Relaxed structures: PtS2

Biaxial strain was applied to PtS2 in the (0001) plane. Positive strain is tensile. The atoms and the rest of the lattice relaxed, so that the only stress is the imposed one.

PtS2 (P-3m1), -1.2% biaxial strain in the (0001) plane, relaxed in rev-vdW-DF2 (VASP):
{"group": "P-3m1", "cell": {"a": 3.544, "c": 5.014}, "sites": [["Pt", "1a", 0, 0, 0], ["S", "2d", "1/3", "2/3", 0.2483]]}

PtS2 (P-3m1), -2.4% biaxial strain in the (0001) plane, relaxed in rev-vdW-DF2 (VASP):
{"group": "P-3m1", "cell": {"a": 3.501, "c": 5.165}, "sites": [["Pt", "1a", 0, 0, 0], ["S", "2d", "1/3", "2/3", 0.2459]]}

PtS2 (P-3m1), -3.6% biaxial strain in the (0001) plane, relaxed in rev-vdW-DF2 (VASP):
{"group": "P-3m1", "cell": {"a": 3.458, "c": 5.326}, "sites": [["Pt", "1a", 0, 0, 0], ["S", "2d", "1/3", "2/3", 0.2433]]}

PtS2 (P-3m1), -3.6% biaxial strain in the (0001) plane, other dimensions held, relaxed in rev-vdW-DF2 (VASP):
{"group": "P-3m1", "cell": {"a": 3.458, "c": 4.882}, "sites": [["Pt", "1a", 0, 0, 0], ["S", "2d", "1/3", "2/3", 0.2627]]}
